Relaxed structures: Mn2Ga3

Biaxial strain was applied to Mn2Ga3 in the (0001) plane. Positive strain is tensile. The atoms and the rest of the lattice relaxed, so that the only stress is the imposed one.

Mn2Ga3 (P-3m1), spin-polarized, relaxed in LDA (GPAW):
{"group": "P-3m1", "cell": {"a": 4.051, "c": 4.873}, "sites": [["Ga", "1a", 0, 0, 0], ["Ga", "2d", "1/3", "2/3", 0.6184], ["Mn", "2d", "1/3", "2/3", 0.1116]]}

Mn2Ga3 (P-3m1), -1.2% biaxial strain in the (0001) plane, spin-polarized, relaxed in PBEsol (VASP):
{"group": "P-3m1", "cell": {"a": 4.043, "c": 4.947}, "sites": [["Ga", "1a", 0, 0, 0], ["Ga", "2d", "1/3", "2/3", 0.6205], ["Mn", "2d", "1/3", "2/3", 0.1154]]}

Mn2Ga3 (P-3m1), -1.2% biaxial strain in the (0001) plane, spin-polarized, relaxed in LDA (GPAW):
{"group": "P-3m1", "cell": {"a": 4.003, "c": 4.893}, "sites": [["Ga", "1a", 0, 0, 0], ["Ga", "2d", "1/3", "2/3", 0.6191], ["Mn", "2d", "1/3", "2/3", 0.1125]]}

Mn2Ga3 (P-3m1), -2.4% biaxial strain in the (0001) plane, spin-polarized, relaxed in PBEsol (VASP):
{"group": "P-3m1", "cell": {"a": 3.994, "c": 4.969}, "sites": [["Ga", "1a", 0, 0, 0], ["Ga", "2d", "1/3", "2/3", 0.621], ["Mn", "2d", "1/3", "2/3", 0.1164]]}

Mn2Ga3 (P-3m1), -2.4% biaxial strain in the (0001) plane, spin-polarized, relaxed in LDA (GPAW):
{"group": "P-3m1", "cell": {"a": 3.954, "c": 4.918}, "sites": [["Ga", "1a", 0, 0, 0], ["Ga", "2d", "1/3", "2/3", 0.6198], ["Mn", "2d", "1/3", "2/3", 0.1136]]}

Mn2Ga3 (P-3m1), -3.6% biaxial strain in the (0001) plane, spin-polarized, relaxed in PBEsol (VASP):
{"group": "P-3m1", "cell": {"a": 3.945, "c": 4.997}, "sites": [["Ga", "1a", 0, 0, 0], ["Ga", "2d", "1/3", "2/3", 0.6215], ["Mn", "2d", "1/3", "2/3", 0.1176]]}

Mn2Ga3 (P-3m1), -3.6% biaxial strain in the (0001) plane, spin-polarized, relaxed in LDA (GPAW):
{"group": "P-3m1", "cell": {"a": 3.906, "c": 4.947}, "sites": [["Ga", "1a", 0, 0, 0], ["Ga", "2d", "1/3", "2/3", 0.6204], ["Mn", "2d", "1/3", "2/3", 0.1149]]}

Mn2Ga3 (P-3m1), -3.6% biaxial strain in the (0001) plane, other dimensions held, spin-polarized, relaxed in PBEsol (VASP):
{"group": "P-3m1", "cell": {"a": 3.945, "c": 4.928}, "sites": [["Ga", "1a", 0, 0, 0], ["Ga", "2d", "1/3", "2/3", 0.6208], ["Mn", "2d", "1/3", "2/3", 0.1173]]}

Mn2Ga3 (P-3m1), -3.6% biaxial strain in the (0001) plane, other dimensions held, spin-polarized, relaxed in LDA (GPAW):
{"group": "P-3m1", "cell": {"a": 3.906, "c": 4.872}, "sites": [["Ga", "1a", 0, 0, 0], ["Ga", "2d", "1/3", "2/3", 0.6198], ["Mn", "2d", "1/3", "2/3", 0.1149]]}
